Relaxed structures: ScGe2SbS5

Sheets with different numbers of (0001) layers were taken from layered ScGe2SbS5, stacked as in the bulk. Indices refer to the conventional cell of the ordered crystal (P3m1). Each sheet stands free in vacuum, and its atoms and in-plane lattice relaxed.

ScGe2SbS5 (P3m1), relaxed in rev-vdW-DF2 (VASP):
{"group": "P3m1", "cell": {"a": 3.808, "c": 15.307}, "sites": [["Ge", "1b", "1/3", "2/3", 0.8984], ["Ge", "1c", "2/3", "1/3", 0.1046], ["S", "1a", 0, 0, 0.0068], ["S", "1b", "1/3", "2/3", 0.2143], ["S", "1b", "1/3", "2/3", 0.5798], ["S", "1c", "2/3", "1/3", 0.3993], ["S", "1c", "2/3", "1/3", 0.8016], ["Sb", "1a", 0, 0, 0.6751], ["Sc", "1a", 0, 0, 0.3201]]}

A sheet of ScGe2SbS5 (P3m1), 1 layer, relaxed in rev-vdW-DF2 (VASP):
9
Lattice="3.8139 0 0 -1.9069 3.3029 0 0 0 25.544" pbc="T T F"
S 0 2.202 6.523
Sb 0 0 7.998
S 1.907 1.101 9.875
Ge 0 2.202 11.413
S 0 0 13.008
Ge 1.907 1.101 14.556
S 0 2.202 16.164
Sc 0 0 17.844
S 1.907 1.101 19.006

A sheet of ScGe2SbS5 (P3m1), 2 layers, relaxed in rev-vdW-DF2 (VASP):
18
Lattice="3.8143 0 0 -1.9072 3.3033 0 0 0 40.8502" pbc="T T F"
S 0 2.202 6.515
Sb 0 0 7.989
S 1.907 1.101 9.864
Ge 0 2.202 11.399
S 0 0 12.993
Ge 1.907 1.101 14.534
S 0 2.202 16.146
Sc 0 0 17.809
S 1.907 1.101 18.982
S 0 2.202 21.849
Sb 0 0 23.323
S 1.907 1.101 25.204
Ge 0 2.202 26.737
S 0 0 28.333
Ge 1.907 1.101 29.878
S 0 2.202 31.486
Sc 0 0 33.165
S 1.907 1.101 34.326
